Relaxed structures: Ni5AgCu4Bi2

In Ni5AgCu4Bi2, every Ag atom was replaced by Co, In or Au. Each began in the structure of Ni5AgCu4Bi2, and the atoms and the lattice relaxed within its symmetry.

Ni5AgCu4Bi2 (Cm), unstable to distortion according to a learned potential, relaxed in PBEsol:
{"group": "Cm", "cell": {"a": 14.283, "b": 4.318, "c": 5.728, "beta": 113.53}, "sites": [["Ag", "2a", 0.4921, 0.5, 0.9978], ["Bi", "2a", 0.1693, 0.5, 0.6606], ["Bi", "2a", 0.3389, 0, 0.3407], ["Cu", "2a", 0.1548, 0, 0.9259], ["Cu", "2a", 0.1614, 0.5, 0.1609], ["Cu", "2a", 0.3457, 0, 0.8449], ["Cu", "2a", 0.5, 0.5, 0.4962], ["Ni", "2a", 0.0041, 0.5, 0.252], ["Ni", "2a", 0.0068, 0.5, 0.7591], ["Ni", "2a", 0.1633, 0, 0.4], ["Ni", "2a", 0.3295, 0.5, 0.0817], ["Ni", "2a", 0.334, 0.5, 0.5803]]}

Ni5CoCu4Bi2 (Cm), spin-polarized, relaxed in r2SCAN (doubtful: it relaxed to a cell whose proportions differ from the given one's by over 8%):
{"group": "Cm", "cell": {"a": 13.735, "b": 3.931, "c": 6.72, "beta": 118.28}, "sites": [["Bi", "2a", 0.1679, 0.5, 0.6541], ["Bi", "2a", 0.3374, 0, 0.3439], ["Co", "2a", 0.4961, 0.5, 0.0049], ["Cu", "2a", 0.0015, 0, 0.4939], ["Cu", "2a", 0.1492, 0, 0.9218], ["Cu", "2a", 0.1613, 0.5, 0.1614], ["Cu", "2a", 0.3412, 0, 0.8432], ["Ni", "2a", 0.0033, 0.5, 0.7826], ["Ni", "2a", 0.1517, 0, 0.3767], ["Ni", "2a", 0.3386, 0.5, 0.0749], ["Ni", "2a", 0.3532, 0.5, 0.6218], ["Ni", "2a", 0.4987, 0, 0.2207]]}

Ni5InCu4Bi2 (Cm), relaxed in r2SCAN:
{"group": "Cm", "cell": {"a": 13.81, "b": 3.989, "c": 7.004, "beta": 120.17}, "sites": [["Bi", "2a", 0.1692, 0.5, 0.6552], ["Bi", "2a", 0.3373, 0, 0.3424], ["Cu", "2a", 0.0016, 0, 0.4954], ["Cu", "2a", 0.1594, 0.5, 0.1658], ["Cu", "2a", 0.16, 0, 0.9208], ["Cu", "2a", 0.3411, 0, 0.8382], ["In", "2a", 0.495, 0.5, 0.0037], ["Ni", "2a", 0.0076, 0.5, 0.7625], ["Ni", "2a", 0.1652, 0, 0.4067], ["Ni", "2a", 0.3252, 0.5, 0.0751], ["Ni", "2a", 0.3402, 0.5, 0.5895], ["Ni", "2a", 0.4982, 0, 0.2445]]}

Ni5AuCu4Bi2 (Cm), unstable to distortion according to a learned potential, relaxed in r2SCAN:
{"group": "Cm", "cell": {"a": 14.413, "b": 4.355, "c": 5.717, "beta": 113.12}, "sites": [["Au", "2a", 0.4908, 0.5, 0.9969], ["Bi", "2a", 0.1695, 0.5, 0.66], ["Bi", "2a", 0.3392, 0, 0.3415], ["Cu", "2a", 0.154, 0, 0.9259], ["Cu", "2a", 0.163, 0.5, 0.1617], ["Cu", "2a", 0.347, 0, 0.8464], ["Cu", "2a", 0.4996, 0.5, 0.4962], ["Ni", "2a", 0.0053, 0.5, 0.2528], ["Ni", "2a", 0.0079, 0.5, 0.7609], ["Ni", "2a", 0.1614, 0, 0.3971], ["Ni", "2a", 0.3284, 0.5, 0.0804], ["Ni", "2a", 0.3339, 0.5, 0.5803]]}

Ni5AuCu4Bi2 (Cm), unstable to distortion according to a learned potential, relaxed in HSE06:
{"group": "Cm", "cell": {"a": 14.253, "b": 4.328, "c": 5.879, "beta": 114.06}, "sites": [["Au", "2a", 0.492, 0.5, 0.9995], ["Bi", "2a", 0.1669, 0.5, 0.6523], ["Bi", "2a", 0.3424, 0, 0.3469], ["Cu", "2a", 0.0008, 0, 0.4943], ["Cu", "2a", 0.159, 0, 0.9293], ["Cu", "2a", 0.1608, 0.5, 0.1631], ["Cu", "2a", 0.3432, 0, 0.8429], ["Ni", "2a", 0.0021, 0.5, 0.2512], ["Ni", "2a", 0.008, 0.5, 0.7604], ["Ni", "2a", 0.169, 0, 0.406], ["Ni", "2a", 0.3233, 0.5, 0.0778], ["Ni", "2a", 0.3326, 0.5, 0.5761]]}

Ni5InCu4Bi2 (Cm), held on the lattice of Ni5AgCu4Bi2, relaxed in PBEsol:
{"group": "Cm", "cell": {"a": 14.283, "b": 4.318, "c": 5.728, "beta": 113.53}, "sites": [["Bi", "2a", 0.1692, 0.5, 0.6598], ["Bi", "2a", 0.339, 0, 0.3421], ["Cu", "2a", 0.1592, 0, 0.9257], ["Cu", "2a", 0.1624, 0.5, 0.1614], ["Cu", "2a", 0.3419, 0, 0.8423], ["Cu", "2a", 0.5, 0.5, 0.4988], ["In", "2a", 0.492, 0.5, 0.9976], ["Ni", "2a", 0.004, 0.5, 0.2527], ["Ni", "2a", 0.007, 0.5, 0.7584], ["Ni", "2a", 0.1634, 0, 0.4], ["Ni", "2a", 0.3286, 0.5, 0.0817], ["Ni", "2a", 0.3333, 0.5, 0.5794]]}

Ni5InCu4Bi2 (Cm), held on the lattice of Ni5AgCu4Bi2, relaxed in r2SCAN:
{"group": "Cm", "cell": {"a": 14.415, "b": 4.333, "c": 5.742, "beta": 113.28}, "sites": [["Bi", "2a", 0.1707, 0.5, 0.6605], ["Bi", "2a", 0.3379, 0, 0.3412], ["Cu", "2a", 0.1572, 0, 0.9241], ["Cu", "2a", 0.161, 0.5, 0.1595], ["Cu", "2a", 0.3453, 0, 0.8457], ["Cu", "2a", 0.4995, 0.5, 0.4985], ["In", "2a", 0.4916, 0.5, 0.9977], ["Ni", "2a", 0.0047, 0.5, 0.2577], ["Ni", "2a", 0.0076, 0.5, 0.7551], ["Ni", "2a", 0.1611, 0, 0.3973], ["Ni", "2a", 0.3289, 0.5, 0.0818], ["Ni", "2a", 0.3345, 0.5, 0.5809]]}

Ni5InCu4Bi2 (Cm), held on the lattice of Ni5AgCu4Bi2, relaxed in HSE06:
{"group": "Cm", "cell": {"a": 14.27, "b": 4.336, "c": 5.861, "beta": 113.98}, "sites": [["Bi", "2a", 0.1686, 0.5, 0.6552], ["Bi", "2a", 0.3411, 0, 0.3464], ["Cu", "2a", 0, 0, 0.4974], ["Cu", "2a", 0.1612, 0, 0.9268], ["Cu", "2a", 0.1615, 0.5, 0.1625], ["Cu", "2a", 0.3417, 0, 0.842], ["In", "2a", 0.491, 0.5, 0.9985], ["Ni", "2a", 0.0031, 0.5, 0.2525], ["Ni", "2a", 0.0084, 0.5, 0.7596], ["Ni", "2a", 0.1651, 0, 0.4018], ["Ni", "2a", 0.3254, 0.5, 0.0799], ["Ni", "2a", 0.3329, 0.5, 0.5773]]}
